Computed properties of Sc3Se2O2 (C2/m)

Sc3Se2O2 was derived from Sc3Se2S2 (C2/m) by replacing S by O.

Structure relaxed by r2SCAN in our DFT code. Relaxed separately: PBEsol (our DFT code), the machine-learned potential SevenNet-l3i5 and N12 (VASP).

Computing times, on virtual CPUs of a shared AMD EPYC server
Method | k-points | One run
r2SCAN (our DFT code) | 10×10×6 | 94 s on 1 CPU
PBEsol (our DFT code) | 10×10×6 | 56 s on 1 CPU
N12 (VASP) | 10×10×6 | not given
r2SCAN+D3(BJ) (our DFT code) | 10×10×6 | 70 s on 1 CPU
SevenNet-l3i5 | n/a | under 1 s on 1 CPU
One run is the wall time to compute the 7-atom cell from scratch, at fixed geometry with those k-points, plus any analysis of its bands, orbitals and charges, which differs between methods.

N12 is a nonseparable gradient functional of the Minnesota family, fitted to molecules and solids. The density of states is a broadened average over interpolated bands, and can be 20% or more from the value at the Fermi level itself.

data_Sc3Se2O2
_symmetry_space_group_name_H-M 'C2/m'
_symmetry_Int_Tables_number 12
_cell_length_a 10.754
_cell_length_b 3.348
_cell_length_c 6.537
_cell_angle_alpha 90
_cell_angle_beta 98.51
_cell_angle_gamma 90
loop_
_atom_site_label
_atom_site_fract_x
_atom_site_fract_y
_atom_site_fract_z
O1 0.3634 0 0.067
Sc1 0 0 0
Sc2 0.7694 0 0.2183
Se1 0.1177 0 0.3727

At 0 K, r2SCAN finds no imaginary vibration at the zone centre, though SevenNet-l3i5 finds it unstable, with imaginary vibration at the zone centre (down to 83i cm⁻¹).

Formation energy (eV/atom): r2SCAN gives −2.582, PBEsol gives −2.409, SevenNet-l3i5 gives −2.361, N12 gives −2.240
Volume per atom (Å³): r2SCAN gives 16.63, PBEsol gives 16.11, SevenNet-l3i5 gives 16.72, N12 gives 15.98
Bulk modulus (GPa): PBEsol gives 95
Density of states at E_F (states/eV per atom): r2SCAN gives 0.29, PBEsol gives 0.28, N12 gives 0.30
Shear modulus (GPa): PBEsol gives 34
Debye temperature from elasticity (K): PBEsol gives 354
Highest phonon at Γ (cm⁻¹): r2SCAN gives 410, PBEsol gives 412, SevenNet-l3i5 gives 389

It has no band gap in r2SCAN, and the states at the Fermi level are mainly Sc d.